Relaxed structures: Mg4Cu2Zn

Films of Mg4Cu2Zn with (0001) faces were cut to different thicknesses. Each has the bulk's composition, and bare surfaces. Indices refer to the conventional cell of the ordered crystal (R-3m). The in-plane lattice was held at the bulk's, and all atoms relaxed.

Mg4Cu2Zn (R-3m), relaxed in PBEsol (our DFT code):
{"group": "R-3m", "cell": {"a": 4.463, "c": 21.077}, "sites": [["Cu", "6c", 0, 0, 0.2578], ["Mg", "6c", 0, 0, 0.1308], ["Mg", "6c", 0, 0, 0.3851], ["Zn", "3a", 0, 0, 0]]}

Mg4Cu2Zn (R-3m), relaxed in N12 (VASP):
{"group": "R-3m", "cell": {"a": 4.492, "c": 20.682}, "sites": [["Cu", "6c", 0, 0, 0.2624], ["Mg", "6c", 0, 0, 0.1331], ["Mg", "6c", 0, 0, 0.3925], ["Zn", "3a", 0, 0, 0]]}

Mg4Cu2Zn (R-3m), relaxed in r2SCAN+D3(BJ)-ATM (our DFT code):
{"group": "R-3m", "cell": {"a": 4.45, "c": 21.004}, "sites": [["Cu", "6c", 0, 0, 0.2577], ["Mg", "6c", 0, 0, 0.1307], ["Mg", "6c", 0, 0, 0.385], ["Zn", "3a", 0, 0, 0]]}

The (0001) surface of Mg4Cu2Zn (R-3m), 7.0 Å film, relaxed in r2SCAN (our DFT code):
7
Lattice="4.4747 0 0 -2.2374 3.8752 0 0 0 18.512" pbc="T T F"
Mg 0 2.583 6.509
Cu 0 0 7.588
Mg 2.237 1.292 8.193
Zn 0 2.583 9.256
Mg 0 0 10.319
Cu 2.237 1.292 10.924
Mg 0 2.583 12.003

The (0001) surface of Mg4Cu2Zn (R-3m), 7.0 Å film, relaxed in PBEsol (our DFT code):
7
Lattice="4.4627 0 0 -2.2314 3.8649 0 0 0 18.512" pbc="T T F"
Mg 0 2.577 6.505
Cu 0 0 7.593
Mg 2.231 1.288 8.194
Zn 0 2.577 9.256
Mg 0 0 10.318
Cu 2.231 1.288 10.919
Mg 0 2.577 12.007

The (0001) surface of Mg4Cu2Zn (R-3m), 7.0 Å film, relaxed in N12 (VASP):
7
Lattice="4.4921 0 0 -2.246 3.8903 0 0 0 18.512" pbc="T T F"
Mg 0 2.594 6.511
Cu 0 0 7.584
Mg 2.246 1.297 8.165
Zn 0 2.594 9.256
Mg 0 0 10.347
Cu 2.246 1.297 10.928
Mg 0 2.594 12.001

The (0001) surface of Mg4Cu2Zn (R-3m), 7.0 Å film, relaxed in r2SCAN+D3(BJ)-ATM (our DFT code):
7
Lattice="4.4506 0 0 -2.2253 3.8543 0 0 0 18.512" pbc="T T F"
Mg 0 2.57 6.513
Cu 0 0 7.6
Mg 2.225 1.285 8.197
Zn 0 2.57 9.256
Mg 0 0 10.315
Cu 2.225 1.285 10.912
Mg 0 2.57 11.999

The (0001) surface of Mg4Cu2Zn (R-3m), 14.1 Å film, relaxed in r2SCAN (our DFT code):
14
Lattice="4.4747 0 0 -2.2374 3.8752 0 0 0 25.5379" pbc="T T F"
Mg 0 2.583 6.503
Cu 0 0 7.521
Mg 2.237 1.292 8.13
Zn 0 2.583 9.273
Mg 0 0 10.249
Cu 2.237 1.292 10.824
Mg 0 2.583 11.996
Mg 2.237 1.292 13.542
Cu 0 2.583 14.714
Mg 0 0 15.289
Zn 2.237 1.292 16.265
Mg 0 2.583 17.408
Cu 0 0 18.017
Mg 2.237 1.292 19.035

The (0001) surface of Mg4Cu2Zn (R-3m), 14.1 Å film, relaxed in PBEsol (our DFT code):
14
Lattice="4.4627 0 0 -2.2314 3.8649 0 0 0 25.5379" pbc="T T F"
Mg 0 2.577 6.518
Cu 0 0 7.549
Mg 2.231 1.288 8.145
Zn 0 2.577 9.287
Mg 0 0 10.28
Cu 2.231 1.288 10.826
Mg 0 2.577 12.008
Mg 2.231 1.288 13.53
Cu 0 2.577 14.712
Mg 0 0 15.258
Zn 2.231 1.288 16.251
Mg 0 2.577 17.393
Cu 0 0 17.989
Mg 2.231 1.288 19.02

The (0001) surface of Mg4Cu2Zn (R-3m), 14.1 Å film, relaxed in N12 (VASP):
14
Lattice="4.4921 0 0 -2.246 3.8903 0 0 0 25.5379" pbc="T T F"
Mg 0 2.594 6.562
Cu 0 0 7.585
Mg 2.246 1.297 8.122
Zn 0 2.594 9.348
Mg 0 0 10.39
Cu 2.246 1.297 10.78
Mg 0 2.594 12.059
Mg 2.246 1.297 13.478
Cu 0 2.594 14.758
Mg 0 0 15.148
Zn 2.246 1.297 16.19
Mg 0 2.594 17.416
Cu 0 0 17.953
Mg 2.246 1.297 18.976

The (0001) surface of Mg4Cu2Zn (R-3m), 14.1 Å film, relaxed in r2SCAN+D3(BJ)-ATM (our DFT code):
14
Lattice="4.4506 0 0 -2.2253 3.8543 0 0 0 25.5379" pbc="T T F"
Mg 0 2.57 6.532
Cu 0 0 7.567
Mg 2.225 1.285 8.16
Zn 0 2.57 9.294
Mg 0 0 10.283
Cu 2.225 1.285 10.836
Mg 0 2.57 12.005
Mg 2.225 1.285 13.532
Cu 0 2.57 14.702
Mg 0 0 15.255
Zn 2.225 1.285 16.244
Mg 0 2.57 17.378
Cu 0 0 17.971
Mg 2.225 1.285 19.006

The (0001) surface of Mg4Cu2Zn (R-3m), 21.1 Å film, relaxed in r2SCAN (our DFT code):
21
Lattice="4.4747 0 0 -2.2374 3.8752 0 0 0 32.5639" pbc="T T F"
Mg 0 2.583 6.495
Cu 0 0 7.517
Mg 2.237 1.292 8.112
Zn 0 2.583 9.26
Mg 0 0 10.24
Cu 2.237 1.292 10.798
Mg 0 2.583 11.983
Mg 2.237 1.292 13.522
Cu 0 2.583 14.658
Mg 0 0 15.206
Zn 2.237 1.292 16.282
Mg 0 2.583 17.358
Cu 0 0 17.906
Mg 2.237 1.292 19.042
Mg 0 0 20.581
Cu 2.237 1.292 21.766
Mg 0 2.583 22.324
Zn 0 0 23.304
Mg 2.237 1.292 24.452
Cu 0 2.583 25.047
Mg 0 0 26.068

The (0001) surface of Mg4Cu2Zn (R-3m), 21.1 Å film, relaxed in PBEsol (our DFT code):
21
Lattice="4.4627 0 0 -2.2314 3.8649 0 0 0 32.5639" pbc="T T F"
Mg 0 2.577 6.503
Cu 0 0 7.539
Mg 2.231 1.288 8.129
Zn 0 2.577 9.276
Mg 0 0 10.268
Cu 2.231 1.288 10.808
Mg 0 2.577 12.001
Mg 2.231 1.288 13.526
Cu 0 2.577 14.672
Mg 0 0 15.198
Zn 2.231 1.288 16.282
Mg 0 2.577 17.366
Cu 0 0 17.892
Mg 2.231 1.288 19.038
Mg 0 0 20.563
Cu 2.231 1.288 21.756
Mg 0 2.577 22.296
Zn 0 0 23.288
Mg 2.231 1.288 24.434
Cu 0 2.577 25.024
Mg 0 0 26.061

The (0001) surface of Mg4Cu2Zn (R-3m), 21.1 Å film, relaxed in N12 (VASP):
21
Lattice="4.4921 0 0 -2.246 3.8903 0 0 0 32.5639" pbc="T T F"
Mg 0 2.594 6.602
Cu 0 0 7.624
Mg 2.246 1.297 8.161
Zn 0 2.594 9.391
Mg 0 0 10.421
Cu 2.246 1.297 10.82
Mg 0 2.594 12.103
Mg 2.246 1.297 13.529
Cu 0 2.594 14.777
Mg 0 0 15.085
Zn 2.246 1.297 16.282
Mg 0 2.594 17.479
Cu 0 0 17.787
Mg 2.246 1.297 19.035
Mg 0 0 20.46
Cu 2.246 1.297 21.744
Mg 0 2.594 22.143
Zn 0 0 23.173
Mg 2.246 1.297 24.403
Cu 0 2.594 24.94
Mg 0 0 25.962

The (0001) surface of Mg4Cu2Zn (R-3m), 21.1 Å film, relaxed in r2SCAN+D3(BJ)-ATM (our DFT code):
21
Lattice="4.4506 0 0 -2.2253 3.8543 0 0 0 32.5639" pbc="T T F"
Mg 0 2.57 6.555
Cu 0 0 7.593
Mg 2.225 1.285 8.173
Zn 0 2.57 9.312
Mg 0 0 10.305
Cu 2.225 1.285 10.84
Mg 0 2.57 12.023
Mg 2.225 1.285 13.539
Cu 0 2.57 14.682
Mg 0 0 15.199
Zn 2.225 1.285 16.282
Mg 0 2.57 17.364
Cu 0 0 17.882
Mg 2.225 1.285 19.025
Mg 0 0 20.541
Cu 2.225 1.285 21.723
Mg 0 2.57 22.259
Zn 0 0 23.252
Mg 2.225 1.285 24.391
Cu 0 2.57 24.971
Mg 0 0 26.008
